Relaxed structures: YC2

A uniaxial stress strained YC2 along [001]. Positive strain is tensile. The atoms and the rest of the lattice relaxed, so that the only stress is the imposed one.

YC2 (I4/mmm), relaxed in PW91 (VASP):
{"group": "I4/mmm", "cell": {"a": 3.68, "c": 6.186}, "sites": [["C", "4e", 0, 0, 0.395], ["Y", "2a", 0, 0, 0]]}

YC2 (I4/mmm), -1% uniaxial strain along [001], relaxed in PBEsol (our DFT code):
{"group": "I4/mmm", "cell": {"a": 3.628, "c": 6.087}, "sites": [["C", "4e", 0, 0, 0.3935], ["Y", "2a", 0, 0, 0]]}

YC2 (I4/mmm), -1% uniaxial strain along [001], relaxed in PW91 (VASP):
{"group": "I4/mmm", "cell": {"a": 3.683, "c": 6.124}, "sites": [["C", "4e", 0, 0, 0.3941], ["Y", "2a", 0, 0, 0]]}

YC2 (I4/mmm), -1% uniaxial strain along [001], relaxed in r2SCAN (our DFT code):
{"group": "I4/mmm", "cell": {"a": 3.68, "c": 6.122}, "sites": [["C", "4e", 0, 0, 0.3946], ["Y", "2a", 0, 0, 0]]}

YC2 (I4/mmm), -2% uniaxial strain along [001], relaxed in PBEsol (our DFT code):
{"group": "I4/mmm", "cell": {"a": 3.63, "c": 6.026}, "sites": [["C", "4e", 0, 0, 0.3927], ["Y", "2a", 0, 0, 0]]}

YC2 (I4/mmm), -2% uniaxial strain along [001], relaxed in PW91 (VASP):
{"group": "I4/mmm", "cell": {"a": 3.686, "c": 6.063}, "sites": [["C", "4e", 0, 0, 0.3933], ["Y", "2a", 0, 0, 0]]}

YC2 (I4/mmm), -2% uniaxial strain along [001], relaxed in r2SCAN (our DFT code):
{"group": "I4/mmm", "cell": {"a": 3.683, "c": 6.06}, "sites": [["C", "4e", 0, 0, 0.3938], ["Y", "2a", 0, 0, 0]]}

YC2 (I4/mmm), -2% uniaxial strain along [001], relaxed in PBE (CP2K):
{"group": "I4/mmm", "cell": {"a": 3.692, "c": 6.06}, "sites": [["C", "4e", 0, 0, 0.3931], ["Y", "2a", 0, 0, 0]]}

YC2 (I4/mmm), -3% uniaxial strain along [001], relaxed in PBEsol (our DFT code):
{"group": "I4/mmm", "cell": {"a": 3.633, "c": 5.964}, "sites": [["C", "4e", 0, 0, 0.3918], ["Y", "2a", 0, 0, 0]]}

YC2 (I4/mmm), -3% uniaxial strain along [001], relaxed in PW91 (VASP):
{"group": "I4/mmm", "cell": {"a": 3.689, "c": 6.001}, "sites": [["C", "4e", 0, 0, 0.3925], ["Y", "2a", 0, 0, 0]]}

YC2 (I4/mmm), -3% uniaxial strain along [001], relaxed in r2SCAN (our DFT code):
{"group": "I4/mmm", "cell": {"a": 3.686, "c": 5.998}, "sites": [["C", "4e", 0, 0, 0.393], ["Y", "2a", 0, 0, 0]]}

YC2 (I4/mmm), -3% uniaxial strain along [001], other dimensions held, relaxed in PBEsol (our DFT code):
{"group": "I4/mmm", "cell": {"a": 3.625, "c": 5.964}, "sites": [["C", "4e", 0, 0, 0.3918], ["Y", "2a", 0, 0, 0]]}

YC2 (I4/mmm), -3% uniaxial strain along [001], other dimensions held, relaxed in PW91 (VASP):
{"group": "I4/mmm", "cell": {"a": 3.68, "c": 6.001}, "sites": [["C", "4e", 0, 0, 0.3925], ["Y", "2a", 0, 0, 0]]}

YC2 (I4/mmm), -3% uniaxial strain along [001], other dimensions held, relaxed in r2SCAN (our DFT code):
{"group": "I4/mmm", "cell": {"a": 3.677, "c": 5.998}, "sites": [["C", "4e", 0, 0, 0.393], ["Y", "2a", 0, 0, 0]]}
